Relaxed structures: NaCa3RuO6

In NaCa3RuO6, one Ru atom in 4 was replaced by Mn or Ir. All runs used one cell of 44 atoms, in which the atoms and the lattice relaxed.

NaCa3RuO6 (R-3c), spin-polarized, not the ground state, relaxed in r2SCAN:
{"group": "R-3c", "cell": {"a": 9.209, "c": 11.134}, "sites": [["Ca", "18e", 0, 0.3558, 0.25], ["Na", "6a", 0, 0, 0.25], ["O", "36f", 0.0309, 0.1887, 0.3999], ["Ru", "6b", 0, 0, 0]]}

NaCa3RuO6 (R-3c), spin-polarized, not the ground state, relaxed in PBEsol:
{"group": "R-3c", "cell": {"a": 9.144, "c": 11.119}, "sites": [["Ca", "18e", 0, 0.3566, 0.25], ["Na", "6a", 0, 0, 0.25], ["O", "36f", 0.0308, 0.1896, 0.4], ["Ru", "6b", 0, 0, 0]]}

NaCa3RuO6 (R-3c), spin-polarized, not the ground state, relaxed in r2SCAN+rVV10:
{"group": "R-3c", "cell": {"a": 9.172, "c": 11.097}, "sites": [["Ca", "18e", 0, 0.3566, 0.25], ["Na", "6a", 0, 0, 0.25], ["O", "36f", 0.0304, 0.1888, 0.3995], ["Ru", "6b", 0, 0, 0]]}

NaCa3RuO6 (R-3c), spin-polarized, not the ground state, relaxed in HSE06:
{"group": "R-3c", "cell": {"a": 9.215, "c": 11.14}, "sites": [["Ca", "18e", 0, 0.3543, 0.25], ["Na", "6a", 0, 0, 0.25], ["O", "36f", 0.0318, 0.1878, 0.4009], ["Ru", "6b", 0, 0, 0]]}

NaCa3RuO6 (R-3c), spin-polarized, not the ground state, relaxed in PBE0:
{"group": "R-3c", "cell": {"a": 9.214, "c": 11.138}, "sites": [["Ca", "18e", 0, 0.3542, 0.25], ["Na", "6a", 0, 0, 0.25], ["O", "36f", 0.0318, 0.1878, 0.4009], ["Ru", "6b", 0, 0, 0]]}

Mn substituting for Ru in NaCa3RuO6 (R-3c), 1 in 4, spin-polarized, not the ground state, relaxed in r2SCAN:
{"group": "R-3", "cell": {"a": 9.163, "c": 22.223}, "sites": [["Ca", "18f", 0.0003, 0.6468, 0.1236], ["Ca", "18f", 0.009, 0.6443, 0.6253], ["Mn", "3a", 0, 0, 0], ["Na", "6c", 0, 0, 0.1235], ["Na", "6c", 0, 0, 0.3749], ["O", "18f", 0.0243, 0.8407, 0.0492], ["O", "18f", 0.0301, 0.8419, 0.5498], ["O", "18f", 0.0317, 0.1888, 0.8], ["O", "18f", 0.0332, 0.1887, 0.2999], ["Ru", "3b", 0, 0, 0.5], ["Ru", "6c", 0, 0, 0.2501]]}

Mn substituting for Ru in NaCa3RuO6 (R-3c), 1 in 4, spin-polarized, not the ground state, relaxed in PBEsol:
{"group": "R-3", "cell": {"a": 9.099, "c": 22.187}, "sites": [["Ca", "18f", 0.0002, 0.6461, 0.1237], ["Ca", "18f", 0.0087, 0.6438, 0.6253], ["Mn", "3a", 0, 0, 0], ["Na", "6c", 0, 0, 0.1235], ["Na", "6c", 0, 0, 0.3748], ["O", "18f", 0.0245, 0.8404, 0.049], ["O", "18f", 0.0304, 0.8411, 0.5498], ["O", "18f", 0.0315, 0.1896, 0.8], ["O", "18f", 0.0329, 0.1896, 0.2998], ["Ru", "3b", 0, 0, 0.5], ["Ru", "6c", 0, 0, 0.2501]]}

Mn substituting for Ru in NaCa3RuO6 (R-3c), 1 in 4, spin-polarized, not the ground state, relaxed in r2SCAN+rVV10:
{"group": "R-3", "cell": {"a": 9.127, "c": 22.147}, "sites": [["Ca", "18f", 0.0005, 0.6463, 0.1236], ["Ca", "18f", 0.0087, 0.6437, 0.6253], ["Mn", "3a", 0, 0, 0], ["Na", "6c", 0, 0, 0.1235], ["Na", "6c", 0, 0, 0.3749], ["O", "18f", 0.0243, 0.8404, 0.0493], ["O", "18f", 0.0295, 0.8412, 0.55], ["O", "18f", 0.0313, 0.1889, 0.8001], ["O", "18f", 0.0328, 0.1889, 0.3], ["Ru", "3b", 0, 0, 0.5], ["Ru", "6c", 0, 0, 0.2501]]}

Ir substituting for Ru in NaCa3RuO6 (R-3c), 1 in 4, spin-polarized, not the ground state, relaxed in r2SCAN:
{"group": "R-3", "cell": {"a": 9.222, "c": 22.237}, "sites": [["Ca", "18f", 0.0004, 0.6447, 0.1251], ["Ca", "18f", 0.0018, 0.356, 0.3748], ["Ir", "3a", 0, 0, 0], ["Na", "6c", 0, 0, 0.124], ["Na", "6c", 0, 0, 0.3748], ["O", "18f", 0.0299, 0.8418, 0.5501], ["O", "18f", 0.0307, 0.1885, 0.2998], ["O", "18f", 0.0312, 0.1885, 0.8003], ["O", "18f", 0.0343, 0.8422, 0.0498], ["Ru", "3b", 0, 0, 0.5], ["Ru", "6c", 0, 0, 0.2495]]}

Ir substituting for Ru in NaCa3RuO6 (R-3c), 1 in 4, spin-polarized, not the ground state, relaxed in PBEsol (doubtful):
{"group": "R-3", "cell": {"a": 9.15, "c": 22.214}, "sites": [["Ca", "18f", 0.0003, 0.6439, 0.1251], ["Ca", "18f", 0.0012, 0.3563, 0.3749], ["Ir", "3a", 0, 0, 0], ["Na", "6c", 0, 0, 0.1243], ["Na", "6c", 0, 0, 0.3749], ["O", "18f", 0.0299, 0.8409, 0.5501], ["O", "18f", 0.0306, 0.1893, 0.8002], ["O", "18f", 0.0311, 0.1895, 0.2999], ["O", "18f", 0.0326, 0.84, 0.0499], ["Ru", "3b", 0, 0, 0.5], ["Ru", "6c", 0, 0, 0.2497]]}

Ir substituting for Ru in NaCa3RuO6 (R-3c), 1 in 4, spin-polarized, not the ground state, relaxed in r2SCAN+rVV10:
{"group": "R-3", "cell": {"a": 9.186, "c": 22.165}, "sites": [["Ca", "18f", 0.0004, 0.644, 0.1251], ["Ca", "18f", 0.0018, 0.3568, 0.3749], ["Ir", "3a", 0, 0, 0], ["Na", "6c", 0, 0, 0.1241], ["Na", "6c", 0, 0, 0.3748], ["O", "18f", 0.0294, 0.8412, 0.5503], ["O", "18f", 0.0302, 0.1886, 0.3], ["O", "18f", 0.0307, 0.1887, 0.8005], ["O", "18f", 0.0339, 0.8416, 0.05], ["Ru", "3b", 0, 0, 0.5], ["Ru", "6c", 0, 0, 0.2495]]}
